Sn3Ge7Si6 (R3m)

The starting structure is that of Si (Fd-3m), with 7/16 of the Si replaced by Ge and 3/16 of the Si replaced by Sn in one ordered arrangement.

Structure relaxed by r2SCAN in the program VASP. Relaxed separately: the machine-learned potential MACE-MPA-0.

Computing times, on virtual CPUs of a shared AMD EPYC server
Method | k-points | One run
r2SCAN (VASP) | 7×7×7 | 4.4 min on 16 CPUs
mBEEF (VASP) | 7×7×7 | 6.7 min on 16 CPUs
MACE-MPA-0 | n/a | under 1 s on 1 CPU
One run is the wall time to compute the 16-atom cell from scratch, at fixed geometry with those k-points, plus any analysis of its bands, orbitals and charges, which differs between methods.

Formation energy (eV/atom): r2SCAN gives 0.090, MACE-MPA-0 gives 0.077
Volume per atom (Å³): r2SCAN gives 23.86, MACE-MPA-0 gives 24.24
Bulk modulus (GPa): MACE-MPA-0 gives 69

It has no band gap in r2SCAN.

At 0 K, MACE-MPA-0 finds no imaginary vibration in a supercell of 64 atoms. In r2SCAN it is unstable against its elements.

The crystal is trigonal (R3m). Its primitive cell in extended XYZ format, in Å:
16
Lattice="-4.0707 0 0 2.0353 -3.5253 0 2.0353 1.1751 26.6054" pbc="T T T"
Si 0 0 2.399
Si 0 0 4.748
Si 2.035 -1.175 16.003
Si 0 -2.35 19.544
Si 0 0 22.697
Si 0 0 25.046
Ge 0 -2.35 1.655
Ge -2.035 -1.175 5.492
Ge 0 -2.35 8.754
Ge -2.035 -1.175 7.958
Ge 0 0 12.421
Ge 0 -2.35 21.944
Ge 2.035 -1.175 25.792
Sn 0 -2.35 11.4
Sn 0 0 15.049
Sn 2.035 -1.175 18.592